Crystal record: Ca2TiVO6 (P4/mmm)

This crystal was modelled from Ca2TiMnO6 (P4/mmm; itself made from SrTiO3 by substitution) by replacing Mn by V.

Method
Structure relaxed by PBEsol in a DFT program. Also run on that structure: r2SCAN. Relaxed separately: the machine-learned potential PET-OMat-S.

Computing times, on virtual CPUs of a shared Intel Xeon (Granite Rapids) server
Method | k-points | One run
PBEsol | 8×8×4 | 45 s on 1 CPU
r2SCAN | 8×8×4 | 1.9 min on 2 CPUs
HSE03 | 5×5×2 | 4.2 min on 1 CPU
PET-OMat-S | n/a | under 1 s on 1 CPU
One run is the wall time to compute the 10-atom cell from scratch, at fixed geometry with those k-points, plus any analysis of its bands, orbitals and charges, which differs between methods.

A machine-learned potential finds that this structure, once disturbed, distorts and gains at least 56 meV per atom. The density of states is a broadened average over interpolated bands, and can be 20% or more from the value at the Fermi level itself. Bulk Ca2TiVO6 was computed with parallel spins. At its relaxed geometry under PBEsol, the lower of two antiparallel starts ends within 15 meV per magnetic atom, so the true order is left open.

Structure
The crystal is tetragonal (P4/mmm). Its primitive cell in extended XYZ format, in Å:
10
Lattice="3.7961 0 0 0 3.7961 0 0 0 7.6143" pbc="T T T"
O 0 1.898 0
O 1.898 0 0
O 1.898 1.898 5.683
O 0 1.898 3.807
O 1.898 0 3.807
O 1.898 1.898 1.932
Ca 0 0 5.703
Ca 0 0 1.911
Ti 1.898 1.898 0
V 1.898 1.898 3.807

Stability
At 0 K, PET-OMat-S finds it unstable, with imaginary vibration at the zone centre (down to 96i cm⁻¹).

Properties
Formation energy (eV/atom): PBEsol gives −2.991
Spin moment per atom (μB): PBEsol gives 0.05, r2SCAN gives 0.10
Volume per atom (Å³): PBEsol gives 10.97, PET-OMat-S gives 11.58
Bulk modulus (GPa): PET-OMat-S gives 174
Density of states at E_F (states/eV per atom): PBEsol gives 0.27, r2SCAN gives 0.19

It has no band gap in PBEsol, and the states at the Fermi level are mainly V d. With 11×11×6 k-points in place of 8×8×4, PBEsol gives a spin moment per atom of 0.00 μB and a density of states at E_F of 0.24 states/eV per atom.